Relaxed structures: Zr2CSn

One point defect at a time was put into Zr2CSn: C vacancy; Sn vacancy. The perfect cell has 32 atoms. Its lattice was held, and the atoms relaxed.

A neutral C vacancy in Zr2CSn (P63/mmc), 32-atom cell, relaxed in r2SCAN (VASP):
{"group": "P-3m1", "cell": {"a": 6.759, "c": 14.633}, "sites": [["C", "1b", 0, 0, 0.5], ["C", "3e", 0, 0.5, 0], ["C", "3f", 0, 0.5, 0.5], ["Sn", "2d", "1/3", "2/3", 0.2515], ["Sn", "6i", 0.1664, 0.3328, 0.7502], ["Zr", "2d", "1/3", "2/3", 0.5844], ["Zr", "2d", "1/3", "2/3", 0.9148], ["Zr", "6i", 0.1665, 0.3331, 0.4148], ["Zr", "6i", 0.1729, 0.3457, 0.0869]]}

A neutral C vacancy in Zr2CSn (P63/mmc), 32-atom cell, relaxed in PBEsol (VASP):
{"group": "P-3m1", "cell": {"a": 6.681, "c": 14.576}, "sites": [["C", "1b", 0, 0, 0.5], ["C", "3e", 0, 0.5, 0], ["C", "3f", 0, 0.5, 0.5], ["Sn", "2d", "1/3", "2/3", 0.2514], ["Sn", "6i", 0.1663, 0.3327, 0.7502], ["Zr", "2d", "1/3", "2/3", 0.5846], ["Zr", "2d", "1/3", "2/3", 0.9146], ["Zr", "6i", 0.1665, 0.3331, 0.4147], ["Zr", "6i", 0.1725, 0.345, 0.0868]]}

A neutral Sn vacancy in Zr2CSn (P63/mmc), 32-atom cell, relaxed in r2SCAN (VASP):
{"group": "P-6m2", "cell": {"a": 6.759, "c": 14.633}, "sites": [["C", "2h", "1/3", "2/3", 0.2542], ["C", "6n", 0.3345, 0.1673, 0.2515], ["Sn", "1e", "2/3", "1/3", 0], ["Sn", "3j", 0.1659, 0.3318, 0], ["Sn", "3k", 0.0043, 0.5022, 0.5], ["Zr", "2g", 0, 0, 0.1662], ["Zr", "2i", "2/3", "1/3", 0.3357], ["Zr", "6n", 0.1651, 0.3303, 0.3357], ["Zr", "6n", 0.5001, 0.0003, 0.166]]}

A neutral Sn vacancy in Zr2CSn (P63/mmc), 32-atom cell, relaxed in PBEsol (VASP):
{"group": "P-6m2", "cell": {"a": 6.681, "c": 14.576}, "sites": [["C", "2h", "1/3", "2/3", 0.2541], ["C", "6n", 0.334, 0.167, 0.2516], ["Sn", "1e", "2/3", "1/3", 0], ["Sn", "3j", 0.1662, 0.3324, 0], ["Sn", "3k", 0.004, 0.502, 0.5], ["Zr", "2g", 0, 0, 0.1662], ["Zr", "2i", "2/3", "1/3", 0.3359], ["Zr", "6n", 0.1654, 0.3308, 0.3359], ["Zr", "6n", 0.5, 0.0001, 0.1661]]}
